Relaxed structures: Mg3In2SnO8

One point defect at a time was put into Mg3In2SnO8: O vacancy (site 5 of 8); Li interstitial. The perfect cell has 28 atoms. Its lattice was held, and the atoms relaxed.

Mg3In2SnO8 (Cm), relaxed in r2SCAN:
{"group": "Cm", "cell": {"a": 17.315, "b": 3.407, "c": 5.888, "beta": 96.62}, "sites": [["In", "2a", 0.0018, 0, 0.9951], ["In", "2a", 0.4997, 0, 0.5052], ["Mg", "2a", 0.1737, 0.5, 0.8814], ["Mg", "2a", 0.1744, 0, 0.4004], ["Mg", "2a", 0.3194, 0.5, 0.6027], ["O", "2a", 0.0565, 0, 0.3469], ["O", "2a", 0.0596, 0.5, 0.8587], ["O", "2a", 0.1965, 0.5, 0.5651], ["O", "2a", 0.1997, 0, 0.0637], ["O", "2a", 0.3121, 0.5, 0.9365], ["O", "2a", 0.3122, 0, 0.4405], ["O", "2a", 0.436, 0, 0.1415], ["O", "2a", 0.4394, 0.5, 0.6486], ["Sn", "2a", 0.319, 0, 0.1139]]}

Mg3In2SnO8 (Cm), relaxed in PBEsol:
{"group": "Cm", "cell": {"a": 17.322, "b": 3.413, "c": 5.903, "beta": 96.64}, "sites": [["In", "2a", 0.0018, 0, 0.9949], ["In", "2a", 0.4998, 0, 0.5054], ["Mg", "2a", 0.174, 0.5, 0.8815], ["Mg", "2a", 0.1745, 0, 0.4003], ["Mg", "2a", 0.3195, 0.5, 0.6024], ["O", "2a", 0.0563, 0, 0.3467], ["O", "2a", 0.0595, 0.5, 0.8588], ["O", "2a", 0.1966, 0.5, 0.565], ["O", "2a", 0.1995, 0, 0.0639], ["O", "2a", 0.3116, 0.5, 0.9357], ["O", "2a", 0.312, 0, 0.4409], ["O", "2a", 0.4364, 0, 0.1417], ["O", "2a", 0.4395, 0.5, 0.6485], ["Sn", "2a", 0.3192, 0, 0.1144]]}

Mg3In2SnO8 (Cm), relaxed in r2SCAN+D3(BJ)-ATM:
{"group": "Cm", "cell": {"a": 17.263, "b": 3.401, "c": 5.876, "beta": 96.63}, "sites": [["In", "2a", 0.0019, 0, 0.9951], ["In", "2a", 0.4998, 0, 0.5052], ["Mg", "2a", 0.1738, 0.5, 0.8815], ["Mg", "2a", 0.1744, 0, 0.4004], ["Mg", "2a", 0.3194, 0.5, 0.6027], ["O", "2a", 0.0566, 0, 0.347], ["O", "2a", 0.0597, 0.5, 0.8587], ["O", "2a", 0.1964, 0.5, 0.565], ["O", "2a", 0.1995, 0, 0.0637], ["O", "2a", 0.312, 0.5, 0.9362], ["O", "2a", 0.3122, 0, 0.4408], ["O", "2a", 0.4361, 0, 0.1415], ["O", "2a", 0.4393, 0.5, 0.6485], ["Sn", "2a", 0.319, 0, 0.1139]]}

A neutral O vacancy (site 5 of 8) in Mg3In2SnO8 (Cm), 28-atom cell, relaxed in r2SCAN:
27
Lattice="-0.6572 -3.4073 5.8514 0.6572 -3.4073 -5.8514 8.6575 1.7036 -0.0322" pbc="T T T"
In 9.279 -1.701 -5.852
O 1.464 -3.403 -3.743
Mg 3.517 -3.403 -3.504
O 5.65 -3.39 -3.278
O 3.571 -1.691 -2.556
Mg 5.739 -1.691 -2.344
O 1.224 -5.165 -0.862
O 1.217 -1.646 -0.845
Sn 3.22 -5.124 -0.678
Sn 3.201 -1.687 -0.632
O 5.254 -5.119 -0.4
O 5.252 -1.692 -0.366
In 8.478 -1.704 -0.18
O 3.253 -3.417 0.358
O 3.256 0.013 0.419
Mg 5.568 -3.423 0.677
Mg 5.571 0.019 0.706
O 7.523 -3.442 0.815
O 7.528 0.035 0.831
O 0.822 -3.423 1.957
Mg 2.838 -3.413 2.293
O 4.99 -3.418 2.539
In -0.281 -5.062 2.867
In -0.248 -1.77 2.863
O 2.892 -1.717 3.251
Mg 5.259 -1.709 3.497
O 7.259 -1.703 3.774

A neutral O vacancy (site 5 of 8) in Mg3In2SnO8 (Cm), 28-atom cell, relaxed in PBEsol:
27
Lattice="-0.6591 -3.4131 5.8658 0.6591 -3.4131 -5.8658 8.6609 1.7065 -0.0347" pbc="T T T"
In 9.281 -1.705 -5.871
O 1.455 -3.41 -3.753
Mg 3.515 -3.41 -3.514
O 5.655 -3.397 -3.292
O 3.573 -1.694 -2.57
Mg 5.744 -1.695 -2.355
O 1.208 -5.153 -0.868
O 1.2 -1.672 -0.855
Sn 3.219 -5.132 -0.683
Sn 3.199 -1.692 -0.642
O 5.261 -5.128 -0.403
O 5.262 -1.695 -0.376
In 8.509 -1.707 -0.141
O 3.263 -3.421 0.364
O 3.255 0.011 0.421
Mg 5.566 -3.427 0.673
Mg 5.57 0.017 0.701
O 7.529 -3.446 0.813
O 7.535 0.032 0.827
O 0.822 -3.427 1.968
Mg 2.844 -3.417 2.301
O 4.995 -3.424 2.544
In -0.284 -5.069 2.872
In -0.254 -1.772 2.87
O 2.898 -1.719 3.257
Mg 5.256 -1.711 3.505
O 7.264 -1.706 3.783

A neutral O vacancy (site 5 of 8) in Mg3In2SnO8 (Cm), 28-atom cell, relaxed in r2SCAN+D3(BJ)-ATM:
27
Lattice="-0.656 -3.4009 5.839 0.656 -3.4009 -5.839 8.6313 1.7005 -0.0332" pbc="T T T"
In 9.25 -1.698 -5.841
O 1.461 -3.397 -3.735
Mg 3.509 -3.396 -3.496
O 5.636 -3.383 -3.27
O 3.561 -1.687 -2.552
Mg 5.734 -1.688 -2.337
O 1.218 -5.154 -0.861
O 1.211 -1.645 -0.843
Sn 3.21 -5.115 -0.677
Sn 3.192 -1.685 -0.632
O 5.241 -5.11 -0.4
O 5.241 -1.689 -0.365
In 8.448 -1.701 -0.185
O 3.246 -3.41 0.359
O 3.248 0.013 0.419
Mg 5.548 -3.417 0.675
Mg 5.552 0.02 0.704
O 7.498 -3.435 0.811
O 7.503 0.034 0.826
O 0.818 -3.417 1.952
Mg 2.828 -3.407 2.288
O 4.978 -3.413 2.535
In -0.286 -5.055 2.862
In -0.253 -1.765 2.857
O 2.886 -1.714 3.242
Mg 5.24 -1.706 3.489
O 7.234 -1.7 3.765

A neutral Li interstitial in Mg3In2SnO8 (Cm), 28-atom cell, relaxed in r2SCAN:
29
Lattice="-0.6572 -3.4073 5.8514 0.6572 -3.4073 -5.8514 8.6575 1.7036 -0.0322" pbc="T T T"
In 9.226 -1.726 -5.86
O 1.503 -3.35 -3.813
Mg 3.645 -3.494 -3.55
O 5.653 -3.441 -3.351
O 3.545 -1.702 -2.767
Mg 5.911 -1.735 -2.411
O 7.895 -1.777 -2.08
O 1.136 -1.711 -0.882
Sn 3.185 -1.713 -0.792
O 1.225 -5.101 -0.668
Sn 3.281 -5.11 -0.645
O 5.272 -1.704 -0.489
O 5.33 -5.115 -0.394
In 8.569 -1.679 -0.024
O 3.25 -0.04 0.349
O 3.286 -3.376 0.382
Mg 5.565 -3.375 0.631
Mg 5.573 -0.036 0.637
O 7.524 -3.397 0.82
O 7.534 -0.006 0.842
Li 1.503 -5.097 1.485
O 0.848 -3.455 2.042
Mg 3.027 -3.326 2.324
O 5.081 -3.378 2.543
In 8.097 -3.405 2.924
In -0.234 -1.704 2.902
O 2.873 -1.706 3.287
Mg 5.292 -1.674 3.513
O 7.258 -1.627 3.796

A neutral Li interstitial in Mg3In2SnO8 (Cm), 28-atom cell, relaxed in PBEsol:
29
Lattice="-0.6591 -3.4131 5.8658 0.6591 -3.4131 -5.8658 8.6609 1.7065 -0.0347" pbc="T T T"
In 9.231 -1.733 -5.876
O 1.505 -3.361 -3.823
Mg 3.643 -3.499 -3.557
O 5.656 -3.446 -3.36
O 3.546 -1.706 -2.773
Mg 5.914 -1.737 -2.42
O 7.903 -1.781 -2.085
O 1.133 -1.713 -0.883
Sn 3.187 -1.715 -0.797
O 1.222 -5.11 -0.672
Sn 3.283 -5.119 -0.648
O 5.277 -1.708 -0.492
O 5.337 -5.122 -0.395
In 8.573 -1.678 -0.026
O 3.289 -3.38 0.383
O 3.255 -0.041 0.352
Mg 5.569 -3.38 0.632
Mg 5.572 -0.037 0.638
O 7.537 -3.403 0.823
O 7.539 -0.006 0.844
Li 1.479 -5.106 1.463
O 0.849 -3.456 2.048
Mg 3.021 -3.333 2.33
O 5.081 -3.385 2.546
In 8.102 -3.411 2.933
In -0.235 -1.707 2.909
O 2.878 -1.709 3.296
Mg 5.291 -1.678 3.52
O 7.265 -1.63 3.805

A neutral Li interstitial in Mg3In2SnO8 (Cm), 28-atom cell, relaxed in r2SCAN+D3(BJ)-ATM:
29
Lattice="-0.656 -3.4009 5.839 0.656 -3.4009 -5.839 8.6313 1.7005 -0.0332" pbc="T T T"
In 9.197 -1.723 -5.848
O 1.501 -3.344 -3.804
Mg 3.633 -3.489 -3.544
O 5.637 -3.436 -3.345
O 3.539 -1.699 -2.768
Mg 5.891 -1.733 -2.409
O 7.869 -1.776 -2.077
O 1.13 -1.707 -0.881
Sn 3.176 -1.711 -0.795
O 1.22 -5.091 -0.668
Sn 3.271 -5.101 -0.643
O 5.26 -1.701 -0.49
O 5.318 -5.105 -0.392
In 8.541 -1.675 -0.025
O 3.24 -0.042 0.348
O 3.278 -3.368 0.382
Mg 5.547 -3.367 0.629
Mg 5.555 -0.038 0.635
O 7.5 -3.39 0.817
O 7.51 -0.006 0.842
Li 1.501 -5.087 1.485
O 0.848 -3.447 2.04
Mg 3.017 -3.318 2.318
O 5.069 -3.371 2.538
In 8.066 -3.398 2.916
In -0.231 -1.7 2.899
O 2.865 -1.703 3.28
Mg 5.273 -1.67 3.505
O 7.234 -1.622 3.787
